Relaxed structures: AuCuSn8

Biaxial strain was applied to AuCuSn8 in the (001) plane. Positive strain is tensile. Indices refer to the conventional cell of the ordered crystal (C222). The atoms and the rest of the lattice relaxed, so that the only stress is the imposed one.

AuCuSn8 (C222), -1% biaxial strain in the (001) plane, relaxed in PBE (Quantum ESPRESSO) (doubtful):
{"group": "C222", "cell": {"a": 6.58, "b": 11.587, "c": 6.582}, "sites": [["Au", "2a", 0, 0, 0], ["Cu", "2c", 0, 0.5, 0.5], ["Sn", "8l", 0.1573, 0.3718, 0.1763], ["Sn", "8l", 0.1724, 0.1257, 0.6598]]}

AuCuSn8 (C222), -0.5% biaxial strain in the (001) plane, relaxed in PBE (Quantum ESPRESSO) (doubtful):
{"group": "C222", "cell": {"a": 6.613, "b": 11.646, "c": 6.553}, "sites": [["Au", "2a", 0, 0, 0], ["Cu", "2c", 0, 0.5, 0.5], ["Sn", "8l", 0.1582, 0.3719, 0.176], ["Sn", "8l", 0.1732, 0.1258, 0.6597]]}

AuCuSn8 (C222), +0.5% biaxial strain in the (001) plane, relaxed in PBE (Quantum ESPRESSO) (doubtful):
{"group": "C222", "cell": {"a": 6.68, "b": 11.763, "c": 6.501}, "sites": [["Au", "2a", 0, 0, 0], ["Cu", "2c", 0, 0.5, 0.5], ["Sn", "8l", 0.1601, 0.3722, 0.1753], ["Sn", "8l", 0.1745, 0.126, 0.6595]]}

AuCuSn8 (C222), +1% biaxial strain in the (001) plane, relaxed in PBE (Quantum ESPRESSO) (doubtful):
{"group": "C222", "cell": {"a": 6.713, "b": 11.821, "c": 6.479}, "sites": [["Au", "2a", 0, 0, 0], ["Cu", "2c", 0, 0.5, 0.5], ["Sn", "8l", 0.161, 0.3724, 0.175], ["Sn", "8l", 0.1752, 0.1261, 0.6595]]}

AuCuSn8 (C222), +1% biaxial strain in the (001) plane, other dimensions held, relaxed in PBE (Quantum ESPRESSO) (doubtful):
{"group": "C222", "cell": {"a": 6.713, "b": 11.821, "c": 6.526}, "sites": [["Au", "2a", 0, 0, 0], ["Cu", "2c", 0, 0.5, 0.5], ["Sn", "8l", 0.1607, 0.3728, 0.1751], ["Sn", "8l", 0.1751, 0.1256, 0.6592]]}
